Relaxed structures: In3GaAsSb3

In In3GaAsSb3, every As atom was replaced by N or P. Each began in the structure of In3GaAsSb3, and the atoms and the lattice relaxed within its symmetry.

In3GaAsSb3 (Amm2), relaxed in r2SCAN (VASP):
{"group": "Amm2", "cell": {"a": 4.477, "b": 8.973, "c": 12.701}, "sites": [["As", "2b", 0.5, 0, 0.8753], ["Ga", "2a", 0, 0, 0.5005], ["In", "2a", 0, 0, 0.9917], ["In", "4e", 0.5, 0.2411, 0.7543], ["Sb", "2b", 0.5, 0, 0.3831], ["Sb", "4d", 0, 0.2416, 0.6203]]}

In3GaAsSb3 (Amm2), relaxed in PBEsol (VASP):
{"group": "Amm2", "cell": {"a": 4.458, "b": 8.934, "c": 12.638}, "sites": [["As", "2b", 0.5, 0, 0.8757], ["Ga", "2a", 0, 0, 0.4999], ["In", "2a", 0, 0, 0.9922], ["In", "4e", 0.5, 0.2411, 0.7543], ["Sb", "2b", 0.5, 0, 0.3828], ["Sb", "4d", 0, 0.2415, 0.6204]]}

In3GaNSb3 (Amm2), relaxed in PBEsol (VASP):
{"group": "Amm2", "cell": {"a": 4.174, "b": 8.59, "c": 12.257}, "sites": [["Ga", "2a", 0, 0, 0.5082], ["In", "2a", 0, 0, 0.9594], ["In", "4e", 0.5, 0.2111, 0.7699], ["N", "2b", 0.5, 0, 0.872], ["Sb", "2b", 0.5, 0, 0.3812], ["Sb", "4d", 0, 0.2473, 0.1197]]}

In3GaPSb3 (Amm2), relaxed in r2SCAN (VASP):
{"group": "Amm2", "cell": {"a": 4.436, "b": 8.902, "c": 12.6}, "sites": [["Ga", "2a", 0, 0, 0.5004], ["In", "2a", 0, 0, 0.9878], ["In", "4e", 0.5, 0.2361, 0.7565], ["P", "2b", 0.5, 0, 0.8756], ["Sb", "2b", 0.5, 0, 0.3826], ["Sb", "4d", 0, 0.242, 0.6203]]}

In3GaPSb3 (Amm2), relaxed in PBEsol (VASP):
{"group": "Amm2", "cell": {"a": 4.414, "b": 8.861, "c": 12.537}, "sites": [["Ga", "2a", 0, 0, 0.4999], ["In", "2a", 0, 0, 0.988], ["In", "4e", 0.5, 0.2357, 0.7567], ["P", "2b", 0.5, 0, 0.876], ["Sb", "2b", 0.5, 0, 0.382], ["Sb", "4d", 0, 0.2419, 0.6203]]}

In3GaPSb3 (Amm2), held on the lattice of In3GaAsSb3, relaxed in r2SCAN (VASP):
{"group": "Amm2", "cell": {"a": 4.486, "b": 8.986, "c": 12.672}, "sites": [["Ga", "2a", 0, 0, 0.5004], ["In", "2a", 0, 0, 0.9878], ["In", "4e", 0.5, 0.2359, 0.7564], ["P", "2b", 0.5, 0, 0.8755], ["Sb", "2b", 0.5, 0, 0.3826], ["Sb", "4d", 0, 0.2417, 0.6205]]}

In3GaPSb3 (Amm2), held on the lattice of In3GaAsSb3, relaxed in PBEsol (VASP):
{"group": "Amm2", "cell": {"a": 4.469, "b": 8.952, "c": 12.596}, "sites": [["Ga", "2a", 0, 0, 0.4998], ["In", "2a", 0, 0, 0.9881], ["In", "4e", 0.5, 0.2355, 0.7565], ["P", "2b", 0.5, 0, 0.876], ["Sb", "2b", 0.5, 0, 0.3821], ["Sb", "4d", 0, 0.2416, 0.6205]]}
